Computed properties of SrCaScCuO6 (F-43m)

SrCaScCuO6 was derived from Sr2ScAuO6 (Fm-3m) by replacing Au by Cu, then replacing 50% of the Sr by Ca in an ordered pattern.

We optimised the atoms and lattice with plane-wave r2SCAN in VASP, keeping the symmetry. For comparison we relaxed it with PBEsol (VASP), LDA+U (GPAW; U = 5.0 eV on Cu 3d) and the machine-learned potential SevenNet-0.

Computing times, on virtual CPUs of a shared Intel Xeon server
Method | k-points | One run
r2SCAN (VASP) | 7×7×7 | not given
r2SCAN (GPAW) | 7×7×7 | 6.9 min on 8 CPUs
PBEsol (VASP) | 7×7×7 | not given
LDA+U (GPAW) | 7×7×7 | 1.8 min on 2 CPUs
MS-PBEl (VASP) | 7×7×7 | not given
MS2 (GPAW) | 7×7×7 | 2.5 min on 4 CPUs
HSE06 (VASP) | 6×6×6 | not given
SevenNet-0 | n/a | under 1 s on 1 CPU
PBEsol+DMFT (w2dynamics) | 12×12×12 | not given
One run is the wall time to compute the 10-atom cell from scratch, at fixed geometry with those k-points, plus any analysis of its bands, orbitals and charges, which differs between methods. HSE06 (VASP) takes its exact exchange from every second k-point along each axis. DMFT's k-points and times are for primitive cells, which can have fewer atoms, and one run covers its bands and all the iterations of its loop.

A machine-learned potential finds that this structure, once disturbed, distorts and gains at least 30 meV per atom. The density of states is a broadened average over interpolated bands, and can be 20% or more from the value at the Fermi level itself.

data_SrCaScCuO6
_symmetry_space_group_name_H-M 'F-43m'
_symmetry_Int_Tables_number 216
_cell_length_a 7.777
_cell_length_b 7.777
_cell_length_c 7.777
_cell_angle_alpha 90
_cell_angle_beta 90
_cell_angle_gamma 90
loop_
_atom_site_label
_atom_site_fract_x
_atom_site_fract_y
_atom_site_fract_z
O1 0 0 0.2386
Sc1 0 0 0.5
Ca1 0.25 0.25 0.75
Sr1 0.25 0.25 0.25
Cu1 0 0 0

Formation energy (eV/atom): r2SCAN gives −2.277, PBEsol gives −2.131, SevenNet-0 gives −2.084
Volume per atom (Å³): r2SCAN gives 11.76, PBEsol gives 11.65, LDA+U gives 11.20, SevenNet-0 gives 12.23
Density of states within 0.4 eV of E_F (states/eV per atom): r2SCAN gives 0.42, PBEsol gives 0.50, LDA+U gives 0.46

It has no band gap in r2SCAN, and the states at the Fermi level are mainly O p. Dynamical mean-field theory (PBEsol+DMFT in w2dynamics; U = 9.4 eV and J = 0.98 eV on Cu d; a static U of 8 eV on O p) describes the paramagnet at 600 K. Such results depend on U and J, and a gap is typically 0.6 eV off. The paramagnet is an insulator, whose states are 1% Cu d just below the gap and 25% just above. It has a gap of about 0.9 eV and no large unscreened d moment.

At 0 K, PBEsol finds it unstable, with imaginary vibration at the zone centre (down to 164i cm⁻¹).